Relaxed structures: Zr3Au

One point defect at a time was put into Zr3Au: Zr vacancy; Au vacancy; C interstitial. The perfect cell has 32 atoms. Its lattice was held, and the atoms relaxed.

A neutral Zr vacancy in Zr3Au (Pm-3n), 32-atom cell, relaxed in PBE:
{"group": "I-4m2", "cell": {"a": 11.047, "c": 11.047}, "sites": [["Au", "8i", 0, 0.2487, 0.127], ["Au", "8i", 0, 0.2533, 0.6243], ["Zr", "2a", 0, 0, 0], ["Zr", "2c", 0, 0.5, 0.25], ["Zr", "2d", 0, 0.5, 0.75], ["Zr", "4e", 0, 0, 0.2832], ["Zr", "4f", 0, 0.5, 0.0014], ["Zr", "16j", 0.1248, 0.2441, 0.8735], ["Zr", "16j", 0.1259, 0.2514, 0.3771]]}

A neutral Au vacancy in Zr3Au (Pm-3n), 32-atom cell, relaxed in PBE:
{"group": "Im-3", "cell": {"a": 11.047}, "sites": [["Au", "6b", 0, 0, 0.5], ["Au", "8c", 0.25, 0.25, 0.25], ["Zr", "24g", 0, 0.126, 0.253], ["Zr", "24g", 0, 0.3745, 0.2504]]}

A neutral C interstitial in Zr3Au (Pm-3n), 32-atom cell, relaxed in PBE:
{"group": "R3", "cell": {"a": 15.623, "c": 9.567}, "sites": [["Au", "3a", 0, 0, 0.0407], ["Au", "3a", 0, 0, 0.4885], ["Au", "9b", 0.1666, 0.833, 0.8317], ["Au", "9b", 0.167, 0.8325, 0.3313], ["C", "3a", 0, 0, 0.8247], ["Zr", "9b", 0.0009, 0.8716, 0.2535], ["Zr", "9b", 0.0022, 0.1288, 0.74], ["Zr", "9b", 0.0023, 0.6276, 0.748], ["Zr", "9b", 0.0428, 0.8295, 0.5772], ["Zr", "9b", 0.0429, 0.2112, 0.0857], ["Zr", "9b", 0.0432, 0.3345, 0.5814], ["Zr", "9b", 0.1661, 0.4582, 0.0819], ["Zr", "9b", 0.1717, 0.7069, 0.582]]}
